Relaxed structures: MoSTe

Sheets with different numbers of (010) layers were taken from layered MoSTe, stacked as in the bulk. Indices refer to the conventional cell of the ordered crystal (Pmmn). Each sheet stands free in vacuum, and its atoms and in-plane lattice relaxed.

MoSTe (Pmmn), relaxed in HSE06+D3 (VASP):
{"group": "Pmmn", "origin": 2, "cell": {"a": 3.309, "b": 13.671, "c": 5.694}, "sites": [["Mo", "2a", 0.25, 0.25, 0.535], ["Mo", "2b", 0.25, 0.75, 0.9356], ["S", "4e", 0.25, 0.6388, 0.6149], ["Te", "4e", 0.25, 0.1157, 0.8803]]}

MoSTe (Pmmn), relaxed in rVV10 (our DFT code):
{"group": "Pmmn", "origin": 2, "cell": {"a": 3.405, "b": 13.755, "c": 5.861}, "sites": [["Mo", "2a", 0.25, 0.25, 0.5282], ["Mo", "2b", 0.25, 0.75, 0.9387], ["S", "4e", 0.25, 0.6373, 0.6197], ["Te", "4e", 0.25, 0.1143, 0.8748]]}

MoSTe (Pmmn), relaxed in r2SCAN+D3(BJ) (our DFT code):
{"group": "Pmmn", "origin": 2, "cell": {"a": 3.349, "b": 13.668, "c": 5.775}, "sites": [["Mo", "2a", 0.25, 0.25, 0.5333], ["Mo", "2b", 0.25, 0.75, 0.9345], ["S", "4e", 0.25, 0.6382, 0.6152], ["Te", "4e", 0.25, 0.1158, 0.8795]]}

MoSTe (Pmmn), relaxed in r2SCAN+D3(BJ)-ATM (our DFT code):
{"group": "Pmmn", "origin": 2, "cell": {"a": 3.354, "b": 13.815, "c": 5.783}, "sites": [["Mo", "2a", 0.25, 0.25, 0.5337], ["Mo", "2b", 0.25, 0.75, 0.9343], ["S", "4e", 0.25, 0.6395, 0.615], ["Te", "4e", 0.25, 0.1172, 0.8799]]}

A sheet of MoSTe (Pmmn), 1 layer, relaxed in HSE06+D3 (VASP):
6
Lattice="5.6901 0 0 0 3.3121 0 0 0 16.734" pbc="T T F"
Te 0.705 0 6.524
S 3.529 1.656 6.849
Mo 2.67 0 8.367
Mo 5.357 1.656 8.367
S 3.529 1.656 9.885
Te 0.705 0 10.21

A sheet of MoSTe (Pmmn), 1 layer, relaxed in rVV10 (our DFT code):
6
Lattice="5.8448 0 0 0 3.4021 0 0 0 16.734" pbc="T T F"
Te 0.725 0 6.493
S 3.624 1.701 6.821
Mo 2.75 0 8.367
Mo 5.493 1.701 8.367
S 3.624 1.701 9.913
Te 0.725 0 10.241

A sheet of MoSTe (Pmmn), 1 layer, relaxed in r2SCAN+D3(BJ) (our DFT code):
6
Lattice="5.7699 0 0 0 3.3527 0 0 0 16.734" pbc="T T F"
Te 0.716 0 6.525
S 3.578 1.676 6.843
Mo 2.713 0 8.367
Mo 5.424 1.676 8.367
S 3.578 1.676 9.891
Te 0.716 0 10.209

A sheet of MoSTe (Pmmn), 1 layer, relaxed in r2SCAN+D3(BJ)-ATM (our DFT code):
6
Lattice="5.7733 0 0 0 3.3543 0 0 0 16.734" pbc="T T F"
Te 0.717 0 6.527
S 3.58 1.677 6.844
Mo 2.715 0 8.367
Mo 5.427 1.677 8.367
S 3.58 1.677 9.89
Te 0.717 0 10.207

A sheet of MoSTe (Pmmn), 2 layers, relaxed in HSE06+D3 (VASP):
12
Lattice="5.6918 0 0 0 3.3113 0 0 0 23.612" pbc="T T F"
Te 0.703 0 6.523
S 3.531 1.656 6.844
Mo 2.671 0 8.36
Mo 5.355 1.656 8.366
S 3.525 1.656 9.88
Te 0.709 0 10.202
Te 4.983 1.656 13.41
S 2.166 0 13.732
Mo 0.336 0 15.246
Mo 3.02 1.656 15.252
S 2.16 0 16.768
Te 4.989 1.656 17.089

A sheet of MoSTe (Pmmn), 2 layers, relaxed in rVV10 (our DFT code):
12
Lattice="5.8525 0 0 0 3.4034 0 0 0 23.612" pbc="T T F"
Te 0.718 0 6.49
S 3.624 1.702 6.813
Mo 2.751 0 8.356
Mo 5.491 1.702 8.364
S 3.618 1.702 9.909
Te 0.728 0 10.232
Te 5.124 1.702 13.38
S 2.235 0 13.703
Mo 0.362 0 15.248
Mo 3.102 1.702 15.256
S 2.228 0 16.799
Te 5.135 1.702 17.122

A sheet of MoSTe (Pmmn), 2 layers, relaxed in r2SCAN+D3(BJ) (our DFT code):
12
Lattice="5.7724 0 0 0 3.3511 0 0 0 23.612" pbc="T T F"
Te 0.697 0 6.542
S 3.564 1.676 6.856
Mo 2.699 0 8.377
Mo 5.406 1.676 8.384
S 3.558 1.676 9.907
Te 0.705 0 10.219
Te 5.067 1.676 13.393
S 2.215 0 13.705
Mo 0.366 0 15.228
Mo 3.073 1.676 15.235
S 2.209 0 16.756
Te 5.075 1.676 17.07

A sheet of MoSTe (Pmmn), 2 layers, relaxed in r2SCAN+D3(BJ)-ATM (our DFT code):
12
Lattice="5.7777 0 0 0 3.354 0 0 0 23.612" pbc="T T F"
Te 0.688 0 6.51
S 3.557 1.677 6.823
Mo 2.692 0 8.344
Mo 5.401 1.677 8.35
S 3.551 1.677 9.872
Te 0.696 0 10.185
Te 5.082 1.677 13.427
S 2.226 0 13.74
Mo 0.377 0 15.262
Mo 3.086 1.677 15.268
S 2.221 0 16.789
Te 5.09 1.677 17.102
